CsRbLa2Si8 (C2)

CsRbLa2Si8 was built from CsLaSi4 (C2221; itself made from BaSi2 by substitution) by replacing 50% of the Cs by Rb in an ordered pattern.

PBEsol: plane-wave DFT (VASP), gave the structure
PET-OMat-S: machine-learned potential, relaxed for itself
r2SCAN: meta-GGA DFT (Quantum ESPRESSO), at the PBEsol geometry

Computing times, on virtual CPUs of a shared server
Method | k-points | One run
PBEsol (VASP) | 5×5×5 | not given
r2SCAN (Quantum ESPRESSO) | 5×5×5 | 3.7 min on 8 CPUs
PET-OMat-S | n/a | under 1 s on 1 CPU
One run is the wall time to compute the 12-atom cell from scratch, at fixed geometry with those k-points, plus any analysis of its bands, orbitals and charges, which differs between methods.

The density of states is a broadened average over interpolated bands, and can be 20% or more from the value at the Fermi level itself.

data_CsRbLa2Si8
_symmetry_space_group_name_H-M 'C2'
_symmetry_Int_Tables_number 5
_cell_length_a 9.221
_cell_length_b 9.49
_cell_length_c 6.454
_cell_angle_alpha 90
_cell_angle_beta 90.13
_cell_angle_gamma 90
loop_
_atom_site_label
_atom_site_fract_x
_atom_site_fract_y
_atom_site_fract_z
Si1 0.3722 0.78 0.0353
Si2 0.1919 0.1194 0.6989
Si3 0.3055 0.379 0.2035
Si4 0.3716 0.2207 0.4714
Rb1 0 0.3861 0.5
Cs1 0 0.6137 0
La1 0.1352 0.0009 0.2486

Property | Method and value
Formation energy (eV/atom) | PBEsol gives −0.185, PET-OMat-S gives −0.116
Volume per atom (Å³) | PBEsol gives 23.53, PET-OMat-S gives 24.31
Bulk modulus (GPa) | PET-OMat-S gives 53
Density of states within 0.4 eV of E_F (states/eV per atom) | PBEsol gives 0.31, r2SCAN gives 0.23

It has no band gap in PBEsol.

At 0 K, PET-OMat-S finds no imaginary vibration at the zone centre.